Crystal record: SrCaTi2F10 (C2)

SrCaTi2F10 was derived from CaTiF5 (C2/c) by replacing 50% of the Ca by Sr in an ordered pattern.

The geometry is from HSE06 (our DFT code, 420 eV cutoff) under symmetry constraints. Single-point runs followed with G0W0@r2SCAN (VASP).

Computing times, on virtual CPUs of a shared AMD EPYC server
Method | k-points | One run
HSE06 (our DFT code) | 3×3×2 | 80 s on 2 CPUs
r2SCAN (our DFT code) | 5×5×4 | 3.5 min on 1 CPU
HLE17 (VASP) | 5×5×4 | not given
r2SCAN+rVV10 (our DFT code) | 5×5×4 | 1.8 min on 1 CPU
G0W0@r2SCAN (VASP) | 2×2×2 | not given
evGW@r2SCAN (VASP) | 2×2×2 | not given
PBEsol+DMFT (w2dynamics) | 6×6×6 | not given
One run is the wall time to compute the 14-atom cell from scratch, at fixed geometry with those k-points, plus any analysis of its bands, orbitals and charges, which differs between methods. Semilocal runs correct the energies, forces and stresses of HSE06 (our DFT code) for a coarse k-mesh, and a single run's time leaves them out. DMFT's k-points and times are for primitive cells, which can have fewer atoms, and one run covers its bands and all the iterations of its loop.

The G0W0@r2SCAN gap is rough, as its basis and k-mesh aren't fully converged. The HSE06 k-mesh is coarse, which can put its gap about 0.05 eV off. Bulk SrCaTi2F10 was computed with parallel spins. At its relaxed geometry under PBEsol, the lower of two antiparallel starts ends within 15 meV per magnetic atom, so the true order is left open.

data_SrCaTi2F10
_symmetry_space_group_name_H-M 'C2'
_symmetry_Int_Tables_number 5
_cell_length_a 9.275
_cell_length_b 6.725
_cell_length_c 7.84
_cell_angle_alpha 90
_cell_angle_beta 114.88
_cell_angle_gamma 90
loop_
_atom_site_label
_atom_site_fract_x
_atom_site_fract_y
_atom_site_fract_z
F1 0 0.0781 0
F2 0 0.916 0.5
F3 0.0033 0.2954 0.7089
F4 0.0145 0.7031 0.2343
F5 0.2318 0.0196 0.3649
F6 0.2833 0.4863 0.1369
Sr1 0 0.4569 0
Ca1 0 0.5404 0.5
Ti1 0.0068 0 0.2563

At 0 K, HSE06 finds no imaginary vibration at the zone centre, though the machine-learned potential SevenNet-0+D3(BJ) finds a vibration that is very soft or unstable.

Band gap (eV): HSE06 gives 3.26, G0W0@r2SCAN gives 4.83
Formation energy (eV/atom): HSE06 gives −3.861
Spin moment per atom (μB): HSE06 gives 0.14
Volume per atom (Å³): HSE06 gives 15.84

evGW@r2SCAN tends to overestimate gaps. The self-consistent evGW@r2SCAN in the program VASP gives a band gap of 7.26 eV. LDA in the program GPAW disagrees on the band gap, giving 0.00 eV. PBEsol in our DFT code disagrees on the band gap, giving 0.15 eV. Local-orbital PBEsol in the program CP2K has no result, as it didn't converge within the allowed steps. The hybrid M08-HX in the program VASP has no result, as it failed a test of convergence. Dynamical mean-field theory (PBEsol+DMFT in w2dynamics; U = 4.6 eV and J = 0.57 eV on Ti d; a static U of 12 eV on F p) describes the paramagnet at 600 K. Such results depend on U and J, and a gap is typically 0.6 eV off. The paramagnet is an insulator, whose states are 94% Ti d just below the gap and 94% just above. It has a gap of about 2.0 eV and unscreened d moments of up to 1.0 μB.